Relaxed structures: Sn4GeSi9

One point defect at a time was put into Sn4GeSi9: Si vacancy (site 8 of 9); Sn vacancy (site 2 of 4); Sn vacancy (site 4 of 4). The perfect cell has 42 atoms. Its lattice was held, and the atoms relaxed.

Sn4GeSi9 (Cm), relaxed in r2SCAN:
{"group": "Cm", "cell": {"a": 7.039, "b": 4.064, "c": 23.702, "beta": 95.68}, "sites": [["Ge", "2a", 0.3615, 0, 0.0848], ["Si", "2a", 0.0324, 0.5, 0.5972], ["Si", "2a", 0.0724, 0, 0.2169], ["Si", "2a", 0.1055, 0, 0.3164], ["Si", "2a", 0.1843, 0.5, 0.0532], ["Si", "2a", 0.2088, 0, 0.6265], ["Si", "2a", 0.3225, 0.5, 0.4676], ["Si", "2a", 0.3958, 0, 0.1873], ["Si", "2a", 0.426, 0.5, 0.7781], ["Si", "2a", 0.499, 0, 0.4971], ["Sn", "2a", 0.148, 0.5, 0.9438], ["Sn", "2a", 0.2456, 0, 0.7371], ["Sn", "2a", 0.2858, 0.5, 0.3572], ["Sn", "2a", 0.4624, 0.5, 0.8868]]}

Sn4GeSi9 (Cm), relaxed in PBEsol:
{"group": "Cm", "cell": {"a": 7.016, "b": 4.051, "c": 23.636, "beta": 95.68}, "sites": [["Ge", "2a", 0.3618, 0, 0.0855], ["Si", "2a", 0.0322, 0.5, 0.5968], ["Si", "2a", 0.0724, 0, 0.2171], ["Si", "2a", 0.1056, 0, 0.3166], ["Si", "2a", 0.1847, 0.5, 0.0542], ["Si", "2a", 0.2085, 0, 0.6255], ["Si", "2a", 0.3226, 0.5, 0.4678], ["Si", "2a", 0.3961, 0, 0.1881], ["Si", "2a", 0.4257, 0.5, 0.7774], ["Si", "2a", 0.4989, 0, 0.4967], ["Sn", "2a", 0.1483, 0.5, 0.9448], ["Sn", "2a", 0.2453, 0, 0.736], ["Sn", "2a", 0.2859, 0.5, 0.3575], ["Sn", "2a", 0.4621, 0.5, 0.886]]}

Sn4GeSi9 (started in Cm), relaxed in r2SCAN+rVV10:
{"group": "R3m", "cell": {"a": 4.051, "c": 70.597}, "sites": [["Ge", "3a", 0, 0, 0.6384], ["Si", "3a", 0, 0, 0.0739], ["Si", "3a", 0, 0, 0.1775], ["Si", "3a", 0, 0, 0.3156], ["Si", "3a", 0, 0, 0.4676], ["Si", "3a", 0, 0, 0.501], ["Si", "3a", 0, 0, 0.6042], ["Si", "3a", 0, 0, 0.7912], ["Si", "3a", 0, 0, 0.8946], ["Si", "3a", 0, 0, 0.9277], ["Sn", "3a", 0, 0, 0.0378], ["Sn", "3a", 0, 0, 0.2142], ["Sn", "3a", 0, 0, 0.352], ["Sn", "3a", 0, 0, 0.7543]]}

A neutral Sn vacancy (site 2 of 4) in Sn4GeSi9 (Cm), 42-atom cell, relaxed in r2SCAN:
41
Lattice="0 -7.0386 0 -6.0956 3.5193 0 2.0319 -1.1731 -23.5854" pbc="T T T"
Si -0.002 0.001 -22.61
Si -2.033 -3.519 -22.385
Si -4.064 0.001 -22.385
Ge -4.107 -2.37 -21.686
Ge -0.001 -2.297 -21.686
Ge -1.991 1.149 -21.684
Si -4.07 -2.349 -19.25
Si -0.001 -2.339 -19.25
Si -2.026 1.17 -19.248
Si 0 -4.692 -18.527
Si -2.032 -1.173 -18.527
Si -4.065 2.347 -18.527
Si 0 -4.691 -16.166
Si -2.033 -1.174 -16.166
Si -4.064 2.347 -16.166
Sn -2.032 -3.52 -15.18
Sn -4.063 0.001 -15.18
Sn -0.002 0.001 -15.18
Si -2.032 -3.52 -12.561
Si -4.063 0.001 -12.561
Si -0.001 0.001 -12.56
Si -4.064 -2.346 -11.84
Si 0 -2.346 -11.84
Si -2.032 1.173 -11.829
Si -4.063 -2.346 -9.466
Si 0 -2.346 -9.466
Si -2.031 1.173 -9.447
Si 0.01 -4.687 -8.739
Si -2.032 -1.184 -8.739
Si -4.072 2.351 -8.739
Sn -0.006 -4.696 -6.111
Sn -2.031 -1.166 -6.111
Sn -4.056 2.342 -6.111
Si -2.031 -3.527 -5.113
Si -4.057 0.003 -5.113
Si -0.005 0.003 -5.115
Sn -2.03 -4.062 -2.526
Sn -3.593 0.27 -2.526
Sn -0.47 0.271 -2.529
Sn -4.064 -2.348 -1.414
Sn 0.001 -2.345 -1.414

A neutral Sn vacancy (site 2 of 4) in Sn4GeSi9 (Cm), 42-atom cell, relaxed in PBEsol:
41
Lattice="0 -7.0158 0 -6.0758 3.5079 0 2.0253 -1.1693 -23.5203" pbc="T T T"
Si -0.004 0.002 -22.645
Si -2.028 -3.507 -22.322
Si -4.053 0.002 -22.322
Ge -4.11 -2.37 -21.652
Ge -0.003 -2.272 -21.652
Ge -1.972 1.138 -21.648
Si -4.062 -2.343 -19.215
Si -0.002 -2.326 -19.215
Si -2.018 1.165 -19.212
Si -0.001 -4.673 -18.496
Si -2.03 -1.17 -18.496
Si -4.05 2.339 -18.496
Si 0 -4.674 -16.136
Si -2.028 -1.171 -16.136
Si -4.051 2.339 -16.136
Sn -2.026 -3.509 -15.135
Sn -4.05 0.001 -15.135
Sn -0.002 0.001 -15.139
Si -2.025 -3.509 -12.52
Si -4.049 0.001 -12.52
Si -0.001 0.001 -12.522
Si -4.051 -2.339 -11.804
Si 0 -2.338 -11.804
Si -2.025 1.169 -11.793
Si -4.05 -2.339 -9.432
Si 0.001 -2.339 -9.432
Si -2.024 1.169 -9.412
Si 0.01 -4.672 -8.708
Si -2.025 -1.18 -8.708
Si -4.058 2.343 -8.708
Sn -0.01 -4.684 -6.084
Sn -2.024 -1.157 -6.084
Sn -4.035 2.329 -6.084
Si -2.023 -3.509 -5.063
Si -4.048 -0.001 -5.063
Si 0.002 -0.001 -5.07
Sn -2.021 -4.069 -2.479
Sn -3.563 0.277 -2.479
Sn -0.481 0.278 -2.489
Sn -4.05 -2.342 -1.407
Sn 0.003 -2.337 -1.407
